Relaxed structures: PdAl

In PdAl, one Al atom in 16 was replaced by Nb or Ir. All runs used one cell of 32 atoms, in which the atoms and the lattice relaxed.

Nb substituting for Al in PdAl (P213), 1 in 16, relaxed in r2SCAN:
{"group": "R3", "cell": {"a": 13.785, "c": 8.513}, "sites": [["Al", "9b", 0.0194, 0.3836, 0.6343], ["Al", "9b", 0.0205, 0.8824, 0.6378], ["Al", "9b", 0.032, 0.8127, 0.9669], ["Al", "9b", 0.1671, 0.8328, 0.4273], ["Al", "9b", 0.1862, 0.7195, 0.9698], ["Nb", "3a", 0, 0, 0.1044], ["Pd", "3a", 0, 0, 0.4162], ["Pd", "9b", 0.0494, 0.7001, 0.1985], ["Pd", "9b", 0.051, 0.2023, 0.1986], ["Pd", "9b", 0.1336, 0.0158, 0.8631], ["Pd", "9b", 0.1507, 0.4507, 0.1992], ["Pd", "9b", 0.167, 0.3351, 0.731]]}

Nb substituting for Al in PdAl (P213), 1 in 16, relaxed in PBEsol:
{"group": "R3", "cell": {"a": 13.74, "c": 8.486}, "sites": [["Al", "9b", 0.0196, 0.3837, 0.6343], ["Al", "9b", 0.0207, 0.8827, 0.6376], ["Al", "9b", 0.0317, 0.8127, 0.9674], ["Al", "9b", 0.167, 0.8329, 0.4271], ["Al", "9b", 0.1866, 0.7193, 0.9694], ["Nb", "3a", 0, 0, 0.1044], ["Pd", "3a", 0, 0, 0.4155], ["Pd", "9b", 0.0493, 0.7001, 0.1986], ["Pd", "9b", 0.0508, 0.2023, 0.1987], ["Pd", "9b", 0.1334, 0.0157, 0.8635], ["Pd", "9b", 0.1509, 0.4507, 0.1993], ["Pd", "9b", 0.1669, 0.3347, 0.7309]]}

Nb substituting for Al in PdAl (P213), 1 in 16, relaxed in HSE06:
{"group": "R3", "cell": {"a": 13.778, "c": 8.508}, "sites": [["Al", "9b", 0.0198, 0.3837, 0.6344], ["Al", "9b", 0.0211, 0.8829, 0.6382], ["Al", "9b", 0.0315, 0.8123, 0.9677], ["Al", "9b", 0.1672, 0.8327, 0.4262], ["Al", "9b", 0.1865, 0.7195, 0.9698], ["Nb", "3a", 0, 0, 0.1047], ["Pd", "3a", 0, 0, 0.4155], ["Pd", "9b", 0.0491, 0.7002, 0.1986], ["Pd", "9b", 0.0505, 0.2021, 0.1986], ["Pd", "9b", 0.133, 0.0151, 0.8639], ["Pd", "9b", 0.1512, 0.4508, 0.1994], ["Pd", "9b", 0.1669, 0.3349, 0.7297]]}

Ir substituting for Al in PdAl (P213), 1 in 16, relaxed in r2SCAN:
{"group": "R3", "cell": {"a": 13.722, "c": 8.514}, "sites": [["Al", "9b", 0.0207, 0.3857, 0.6357], ["Al", "9b", 0.0212, 0.8824, 0.6356], ["Al", "9b", 0.0313, 0.8202, 0.9742], ["Al", "9b", 0.1652, 0.8317, 0.4281], ["Al", "9b", 0.1897, 0.14, 0.2931], ["Ir", "3a", 0, 0, 0.1022], ["Pd", "3a", 0, 0, 0.4225], ["Pd", "9b", 0.0459, 0.6986, 0.1984], ["Pd", "9b", 0.0512, 0.2076, 0.2046], ["Pd", "9b", 0.1377, 0.0191, 0.857], ["Pd", "9b", 0.1513, 0.4498, 0.199], ["Pd", "9b", 0.1662, 0.3337, 0.7328]]}

Ir substituting for Al in PdAl (P213), 1 in 16, relaxed in PBEsol:
{"group": "R3", "cell": {"a": 13.674, "c": 8.494}, "sites": [["Al", "9b", 0.0209, 0.3858, 0.6356], ["Al", "9b", 0.0213, 0.8828, 0.6355], ["Al", "9b", 0.0313, 0.82, 0.9744], ["Al", "9b", 0.1652, 0.8317, 0.4281], ["Al", "9b", 0.1898, 0.1399, 0.2933], ["Ir", "3a", 0, 0, 0.1016], ["Pd", "3a", 0, 0, 0.4212], ["Pd", "9b", 0.0458, 0.6987, 0.1987], ["Pd", "9b", 0.0511, 0.2076, 0.2044], ["Pd", "9b", 0.1373, 0.0189, 0.8573], ["Pd", "9b", 0.1515, 0.4498, 0.1992], ["Pd", "9b", 0.1662, 0.3335, 0.7325]]}

Ir substituting for Al in PdAl (P213), 1 in 16, relaxed in HSE06:
{"group": "R3", "cell": {"a": 13.702, "c": 8.533}, "sites": [["Al", "9b", 0.0207, 0.386, 0.6362], ["Al", "9b", 0.0221, 0.8825, 0.6361], ["Al", "9b", 0.0312, 0.8207, 0.9752], ["Al", "9b", 0.1649, 0.8314, 0.4275], ["Al", "9b", 0.1877, 0.1379, 0.2915], ["Ir", "3a", 0, 0, 0.1018], ["Pd", "3a", 0, 0, 0.424], ["Pd", "9b", 0.045, 0.6985, 0.199], ["Pd", "9b", 0.0514, 0.2081, 0.2052], ["Pd", "9b", 0.138, 0.019, 0.8563], ["Pd", "9b", 0.1518, 0.4497, 0.1993], ["Pd", "9b", 0.1661, 0.3341, 0.7319]]}
